Trigonal Lu2GeSe from first principles

Lu2GeSe was modelled from Sc2SiSe (R-3m) by replacing Sc by Lu, then replacing Si by Ge.

How was it computed?
Structure relaxed by r2SCAN in our DFT code. Relaxed separately: the hybrid HSE06 (our DFT code), PBEsol (our DFT code) and the machine-learned potential PET-OMat-S.

Computing times, on virtual CPUs of a shared AMD EPYC server
Method | k-points | One run
r2SCAN (our DFT code) | 10×10×10 | 57 s on 1 CPU
PBEsol (our DFT code) | 10×10×10 | 39 s on 1 CPU
r2SCAN+D3(BJ)-ATM (our DFT code) | 10×10×10 | 52 s on 1 CPU
r2SCAN-L (VASP) | 10×10×10 | not given
HSE06 (our DFT code) | 8×8×8 | 62 s on 6 CPUs
PET-OMat-S | n/a | under 1 s on 1 CPU
One run is the wall time to compute the 4-atom cell from scratch, at fixed geometry with those k-points, plus any analysis of its bands, orbitals and charges, which differs between methods.

HSE06 tends to make a metal's bands too wide and its moments too large, so a GGA is often nearer to measurement. The density of states is a broadened average over interpolated bands, and can be 20% or more from the value at the Fermi level itself.

What does the calculation predict?
Property | Method and value
Formation energy (eV/atom) | r2SCAN gives −1.494, HSE06 gives −1.456, PBEsol gives −1.314, PET-OMat-S gives −1.302
Volume per atom (Å³) | r2SCAN gives 23.31, HSE06 gives 23.70, PBEsol gives 22.38, PET-OMat-S gives 23.57
Bulk modulus (GPa) | r2SCAN gives 72, HSE06 gives 70, PBEsol gives 74, PET-OMat-S gives 67
Density of states at E_F (states/eV per atom) | r2SCAN gives 0.14, HSE06 gives 0.11, PBEsol gives 0.22
Shear modulus (GPa) | r2SCAN gives 51, HSE06 gives 50, PBEsol gives 47, PET-OMat-S gives 43
Debye temperature from elasticity (K) | r2SCAN gives 275, HSE06 gives 273, PBEsol gives 263, PET-OMat-S gives 253

It has no band gap in r2SCAN, and the states at the Fermi level are mainly Lu d and Ge p. It has none in HSE06 either.

What is known of its stability?
At 0 K, PBEsol finds no imaginary vibration at the zone centre.

Where are the atoms?
data_Lu2GeSe
_symmetry_space_group_name_H-M 'R-3m'
_symmetry_Int_Tables_number 166
_cell_length_a 4.03
_cell_length_b 4.03
_cell_length_c 19.887
_cell_angle_alpha 90
_cell_angle_beta 90
_cell_angle_gamma 120
loop_
_atom_site_label
_atom_site_fract_x
_atom_site_fract_y
_atom_site_fract_z
Ge1 0 0 0
Lu1 0 0 0.2558
Se1 0 0 0.5